Relaxed structures: Pd6AlBBi

In Pd6AlBBi, every Al atom was replaced by Zn, In or Tl. Each began in the structure of Pd6AlBBi, and the atoms and the lattice relaxed within its symmetry.

Pd6ZnBBi (P-6), relaxed in PBEsol (VASP):
{"group": "P-6", "cell": {"a": 7.031, "c": 3.082}, "sites": [["B", "1b", 0, 0, 0.5], ["Bi", "1c", "1/3", "2/3", 0], ["Pd", "3j", 0.0022, 0.228, 0], ["Pd", "3k", 0.4041, 0.3773, 0.5], ["Zn", "1e", "2/3", "1/3", 0]]}

Pd6InBBi (P-6), relaxed in PBEsol (VASP):
{"group": "P-6", "cell": {"a": 7.124, "c": 3.163}, "sites": [["B", "1b", 0, 0, 0.5], ["Bi", "1c", "1/3", "2/3", 0], ["In", "1e", "2/3", "1/3", 0], ["Pd", "3j", 0.0009, 0.2247, 0], ["Pd", "3k", 0.3801, 0.3708, 0.5]]}

Pd6TlBBi (P-6), relaxed in PBEsol (VASP):
{"group": "P-6", "cell": {"a": 7.161, "c": 3.186}, "sites": [["B", "1b", 0, 0, 0.5], ["Bi", "1c", "1/3", "2/3", 0], ["Pd", "3j", 0.001, 0.2228, 0], ["Pd", "3k", 0.3713, 0.3682, 0.5], ["Tl", "1e", "2/3", "1/3", 0]]}

Pd6InBBi (P-6), held on the lattice of Pd6AlBBi, relaxed in r2SCAN (VASP):
{"group": "P-6", "cell": {"a": 7.065, "c": 3.131}, "sites": [["B", "1b", 0, 0, 0.5], ["Bi", "1c", "1/3", "2/3", 0], ["In", "1e", "2/3", "1/3", 0], ["Pd", "3j", 0.0005, 0.2264, 0], ["Pd", "3k", 0.3833, 0.3742, 0.5]]}

Pd6InBBi (P-6), held on the lattice of Pd6AlBBi, relaxed in PBEsol (VASP):
{"group": "P-6", "cell": {"a": 7.005, "c": 3.107}, "sites": [["B", "1b", 0, 0, 0.5], ["Bi", "1c", "1/3", "2/3", 0], ["In", "1e", "2/3", "1/3", 0], ["Pd", "3j", 0.0007, 0.2278, 0], ["Pd", "3k", 0.3816, 0.3731, 0.5]]}
